Fe2Co4Ni (C2/m)

The starting structure is that of Co (Fm-3m), with 1/7 of the Co replaced by Ni and 2/7 of the Co replaced by Fe in one ordered arrangement.

Method
Structure relaxed by PBEsol in a DFT program. Relaxed separately: the machine-learned potential PET-OMat-S.

Computing times, on virtual CPUs of a shared Intel Xeon (Granite Rapids) server
Method | k-points | One run
PBEsol | 15×15×7 | 2 min on 16 CPUs
PET-OMat-S | n/a | under 1 s on 1 CPU
One run is the wall time to compute the 7-atom cell from scratch, at fixed geometry with those k-points, plus any analysis of its bands, orbitals and charges, which differs between methods.

The density of states is a broadened average over interpolated bands, and can be 20% or more from the value at the Fermi level itself. Bulk Fe2Co4Ni was computed with parallel spins. At its relaxed geometry under PBEsol, one antiparallel start ends about 65 meV per magnetic atom higher, and no other order was tried.

Structure
The crystal is monoclinic (C2/m). Its primitive cell in POSCAR format:
Fe2Co4Ni
1.0
0 -2.4833 0
-5.3226 1.2417 -0.04
2.1994 0 -5.6312
Fe Co Ni
2 4 1
Direct
0.1383 0.2767 0.9263
0.8617 0.7233 0.0737
0.286 0.572 0.3593
0.714 0.428 0.6407
0.5754 0.1509 0.2206
0.4246 0.8491 0.7794
0 0 0.5

Properties
Property | PBEsol | PET-OMat-S
Formation energy (eV/atom) | 0.033 | 0.019
Spin moment per atom (μB) | 1.73 | n/a
Volume per atom (Å³) | 10.66 | 11.10
Bulk modulus (GPa) | n/a | 169
Density of states at E_F (states/eV per atom) | 1.00 | n/a

It has no band gap in PBEsol, and the states at the Fermi level are mainly Co d and Fe d.

Stability
At 0 K, PET-OMat-S finds no imaginary vibration in a supercell of 28 atoms. In PBEsol it is unstable against its elements.